Relaxed structures from a DFT study of interstitial C in WSe2 (P63/mmc)

They can include metastable forms and reference structures, such as a clean host or a free molecule. Learned potentials proposed many of the starting structures, and made any amorphous part.

A periodic cell (CSe36W18, charge +2), relaxed in DD-RSH-CAM:
55
Lattice="9.9001 0 0 4.95 8.5737 0 0 0 13.1509" pbc="T T T"
Se 1.65 0.958 1.609
Se 4.954 0.957 1.609
Se 8.252 0.95 1.611
Se 3.301 3.812 1.611
Se 6.604 3.811 1.611
Se 9.899 3.811 1.611
Se 4.955 6.667 1.613
Se 8.251 6.674 1.611
Se 11.548 6.667 1.613
W 3.296 1.902 3.264
W 6.598 1.9 3.264
W 9.895 1.9 3.264
W 4.947 4.756 3.263
W 8.245 4.761 3.263
W 11.544 4.756 3.264
W 6.596 7.62 3.264
W 9.896 7.62 3.263
W 13.196 7.613 3.264
Se 1.649 0.958 4.918
Se 4.955 0.956 4.918
Se 8.253 0.95 4.916
Se 3.301 3.811 4.917
Se 6.604 3.81 4.917
Se 9.899 3.811 4.917
Se 4.955 6.666 4.914
Se 8.251 6.674 4.916
Se 11.549 6.667 4.915
Se 8.245 4.912 8.13
Se 13.194 7.452 8.075
Se 3.301 1.924 8.188
Se 6.652 1.883 8.195
Se 9.856 1.879 8.19
Se 4.956 4.747 8.171
Se 11.531 4.738 8.157
Se 6.568 7.66 8.186
Se 9.929 7.657 8.189
W 8.254 0.59 9.845
W 1.638 0.987 9.842
W 4.975 0.982 9.844
C 8.244 2.533 9.84
W 3.288 3.825 9.841
W 6.662 3.925 9.846
W 9.857 3.92 9.838
W 4.928 6.647 9.843
W 11.572 6.628 9.842
W 8.255 6.754 9.842
Se 3.301 1.924 11.497
Se 6.643 1.879 11.499
Se 9.857 1.882 11.491
Se 4.955 4.746 11.516
Se 11.529 4.737 11.524
Se 6.571 7.66 11.499
Se 9.928 7.654 11.495
Se 8.25 4.911 11.555
Se 13.193 7.448 11.612

A periodic cell (CSe36W18, net moment 2 μB), relaxed in DD-RSH-CAM:
55
Lattice="9.9001 0 0 4.95 8.5737 0 0 0 13.1509" pbc="T T T"
Se 1.654 0.945 1.566
Se 4.95 0.941 1.561
Se 8.247 0.943 1.567
Se 3.309 3.809 1.559
Se 6.595 3.808 1.56
Se 9.901 3.807 1.565
Se 4.951 6.655 1.56
Se 8.254 6.664 1.558
Se 11.547 6.664 1.56
W 3.305 1.901 3.21
W 6.585 1.901 3.211
W 9.895 1.892 3.218
W 4.946 4.752 3.224
W 8.235 4.759 3.209
W 11.556 4.756 3.209
W 6.597 7.597 3.21
W 9.894 7.607 3.222
W 13.196 7.595 3.211
Se 1.678 0.929 4.84
Se 8.224 0.929 4.844
Se 9.901 3.838 4.84
Se 4.951 0.949 4.873
Se 3.302 3.805 4.878
Se 6.602 3.805 4.878
Se 4.953 6.661 4.878
Se 8.248 6.659 4.875
Se 11.554 6.659 4.874
Se 9.917 1.92 7.167
Se 3.257 1.904 8.294
Se 6.639 1.906 8.296
Se 8.276 4.735 8.294
Se 11.521 4.736 8.294
Se 4.947 4.768 8.271
Se 9.899 7.627 8.268
Se 6.583 7.666 8.295
Se 13.216 7.664 8.296
C 9.895 1.901 8.969
W 4.954 0.954 9.932
W 3.305 3.822 9.931
W 6.601 3.825 9.932
W 4.956 6.673 9.933
W 8.259 6.681 9.931
W 11.547 6.683 9.932
W 1.61 0.989 9.995
W 8.295 0.986 9.994
W 9.906 3.766 9.993
Se 3.31 1.915 11.595
Se 6.585 1.915 11.595
Se 4.948 4.767 11.587
Se 8.241 4.774 11.594
Se 11.557 4.775 11.594
Se 6.602 7.613 11.595
Se 9.899 7.627 11.581
Se 13.196 7.611 11.594
Se 9.896 1.908 11.728

A periodic cell (CSe36W18), relaxed in HSE06:
55
Lattice="9.9001 0 0 4.95 8.5737 0 0 0 13.1509" pbc="T T T"
Se 1.655 0.951 1.57
Se 4.957 0.954 1.566
Se 8.243 0.956 1.581
Se 3.294 3.83 1.572
Se 6.588 3.82 1.582
Se 9.896 3.813 1.581
Se 4.932 6.67 1.571
Se 8.255 6.664 1.567
Se 11.542 6.672 1.586
W 3.315 1.915 3.204
W 6.59 1.906 3.226
W 9.894 1.9 3.225
W 4.935 4.768 3.233
W 8.241 4.763 3.226
W 11.54 4.758 3.233
W 6.597 7.593 3.204
W 9.887 7.622 3.229
W 13.19 7.62 3.232
Se 1.696 0.926 4.803
Se 4.946 0.961 4.878
Se 8.239 0.958 4.876
Se 3.294 3.81 4.883
Se 6.592 3.817 4.882
Se 9.89 3.814 4.879
Se 4.948 6.678 4.882
Se 8.244 6.667 4.878
Se 11.541 6.673 4.884
Se 10.408 1.615 7.352
Se 3.369 1.934 8.263
Se 6.653 1.911 8.301
Se 8.267 4.716 8.29
Se 11.491 4.731 8.294
Se 4.951 4.764 8.256
Se 6.606 7.554 8.265
Se 9.9 7.621 8.271
Se 13.19 7.679 8.299
C 9.688 2.033 8.965
W 1.544 1.031 9.814
W 4.969 0.962 9.929
W 3.302 3.836 9.905
W 6.593 3.827 9.943
W 8.256 6.647 9.924
W 4.935 6.666 9.906
W 11.538 6.67 9.934
W 8.251 0.994 10.018
W 9.857 3.8 10.014
Se 3.249 1.899 11.503
Se 6.584 7.671 11.497
Se 6.563 1.925 11.618
Se 4.932 4.775 11.575
Se 8.209 4.789 11.623
Se 11.565 4.765 11.592
Se 9.886 7.626 11.573
Se 13.194 7.593 11.592
Se 9.91 1.901 11.692

A periodic cell (CSe36W18), relaxed in DD-RSH-CAM:
55
Lattice="9.9001 0 0 4.95 8.5737 0 0 0 13.1509" pbc="T T T"
Se 1.655 0.951 1.569
Se 4.957 0.954 1.564
Se 8.244 0.956 1.579
Se 3.294 3.83 1.57
Se 6.588 3.82 1.581
Se 9.896 3.813 1.579
Se 4.932 6.67 1.57
Se 8.256 6.664 1.565
Se 11.542 6.672 1.585
W 3.316 1.916 3.204
W 6.589 1.906 3.227
W 9.894 1.9 3.225
W 4.935 4.768 3.234
W 8.241 4.763 3.226
W 11.54 4.758 3.234
W 6.598 7.593 3.205
W 9.887 7.622 3.23
W 13.19 7.62 3.233
Se 1.696 0.926 4.805
Se 4.947 0.962 4.881
Se 8.239 0.958 4.879
Se 3.295 3.81 4.886
Se 6.593 3.817 4.885
Se 9.89 3.814 4.882
Se 4.949 6.678 4.885
Se 8.244 6.667 4.881
Se 11.542 6.673 4.888
Se 10.406 1.617 7.349
Se 3.368 1.933 8.259
Se 6.653 1.911 8.297
Se 8.267 4.717 8.287
Se 11.491 4.73 8.291
Se 4.95 4.763 8.253
Se 6.605 7.555 8.261
Se 9.9 7.621 8.268
Se 13.189 7.678 8.296
C 9.687 2.033 8.965
W 1.545 1.03 9.814
W 4.969 0.961 9.928
W 3.302 3.835 9.904
W 6.593 3.827 9.941
W 8.256 6.647 9.924
W 4.935 6.667 9.905
W 11.539 6.669 9.933
W 8.251 0.993 10.018
W 9.858 3.801 10.014
Se 3.249 1.898 11.506
Se 6.583 7.671 11.5
Se 6.562 1.925 11.619
Se 4.933 4.775 11.577
Se 8.209 4.789 11.625
Se 11.565 4.764 11.594
Se 9.886 7.625 11.575
Se 13.194 7.592 11.594
Se 9.909 1.901 11.694
